Tetragonal CoNiGa2 from first principles

CoNiGa2 was modelled from CoGa (Pm-3m) by making a 3 + 3 superlattice of Co and Ni (001) planes, then rearranging the Ni and Co atoms into a pattern of space group P4mm.

How was it computed?
Structure relaxed by r2SCAN in our DFT code. Also run on that structure: the hybrid HSE06 (our DFT code). Relaxed separately: PBEsol (our DFT code).

Computing times, on virtual CPUs of a shared AMD EPYC server
Method | k-points | One run
r2SCAN (our DFT code) | 11×11×2 | 2.4 min on 1 CPU
r2SCAN (VASP) | 11×11×2 | not given
PBEsol (our DFT code) | 11×11×2 | 84 s on 1 CPU
MVS (VASP) | 11×11×2 | not given
r2SCAN (our DFT code, second run) | 11×11×2 | 98 s on 1 CPU
HSE06 (our DFT code) | 10×10×2 | 1.9 min on 6 CPUs
One run is the wall time to compute the 12-atom cell from scratch, at fixed geometry with those k-points, plus any analysis of its bands, orbitals and charges, which differs between methods.

The properties listed below are for a state with no moment on Co or Ni. HSE06 tends to make a metal's bands too wide and its moments too large, so a GGA is often nearer to measurement. The density of states is a broadened average over interpolated bands, and can be 20% or more from the value at the Fermi level itself.

Where are the atoms?
data_CoNiGa2
_symmetry_space_group_name_H-M 'P4mm'
_symmetry_Int_Tables_number 99
_cell_length_a 2.794
_cell_length_b 2.794
_cell_length_c 18.022
_cell_angle_alpha 90
_cell_angle_beta 90
_cell_angle_gamma 90
loop_
_atom_site_label
_atom_site_fract_x
_atom_site_fract_y
_atom_site_fract_z
Ni1 0 0 0.9943
Ni2 0 0 0.1647
Co1 0 0 0.3304
Ni3 0 0 0.4984
Co2 0 0 0.6658
Co3 0 0 0.829
Ga1 0.5 0.5 0.0795
Ga2 0.5 0.5 0.2483
Ga3 0.5 0.5 0.4135
Ga4 0.5 0.5 0.5831
Ga5 0.5 0.5 0.7473
Ga6 0.5 0.5 0.911

What is known of its stability?
At 0 K, PBEsol finds no imaginary vibration at the zone centre. In r2SCAN another ordering, of space group P4/mmm, lies 13 meV/atom lower.

What does the calculation predict?
Property | Method and value
Formation energy (eV/atom) | r2SCAN gives −0.261, PBEsol gives −0.366
Volume per atom (Å³) | r2SCAN gives 11.72, PBEsol gives 11.67
Bulk modulus (GPa) | PBEsol gives 188
Density of states within 0.4 eV of E_F (states/eV per atom) | r2SCAN gives 0.49, HSE06 gives 0.26, PBEsol gives 0.54

It has no band gap in r2SCAN, and the states at the Fermi level are mainly Co d and Ni d. It has none in HSE06 either.